Relaxed structures: GaN

In GaN, a fraction x of the Ga atoms was replaced by Sc. Every composition used one cell of 12 atoms with 6 of these sites, and the atoms and the lattice relaxed.

ScGa2N3 (Cmc21), relaxed in PBEsol (our DFT code):
{"group": "Cmc2_1", "cell": {"a": 9.913, "b": 5.724, "c": 5.169}, "sites": [["Ga", "8b", 0.1699, 0.1663, 0.5006], ["N", "4a", 0, 0.3196, 0.6009], ["N", "8b", 0.1765, 0.1545, 0.1237], ["Sc", "4a", 0, 0.3243, 0.0105]]}

Sc2GaN3 (Cmc21), relaxed in PBEsol (our DFT code):
{"group": "Cmc2_1", "cell": {"a": 10.733, "b": 6.191, "c": 4.489}, "sites": [["Ga", "4a", 0, 0.3334, 0.0405], ["N", "4a", 0, 0.3551, 0.5778], ["N", "8b", 0.1607, 0.1701, 0.0632], ["Sc", "8b", 0.1623, 0.1743, 0.5577]]}

Sc2GaN3 (Cmc21), relaxed in AM05 (VASP):
{"group": "Cmc2_1", "cell": {"a": 10.727, "b": 6.19, "c": 4.514}, "sites": [["Ga", "4a", 0, 0.3339, 0.4635], ["N", "4a", 0, 0.3558, 0.9186], ["N", "8b", 0.1603, 0.1705, 0.4358], ["Sc", "8b", 0.1623, 0.1743, 0.9431]]}

Sc2GaN3 (Cmc21), relaxed in LDA (SIESTA):
{"group": "Cmc2_1", "cell": {"a": 10.693, "b": 6.165, "c": 4.439}, "sites": [["Ga", "4a", 0, 0.3324, 0.452], ["N", "4a", 0, 0.3544, 0.9293], ["N", "8b", 0.1614, 0.1693, 0.4384], ["Sc", "8b", 0.1625, 0.1744, 0.941]]}
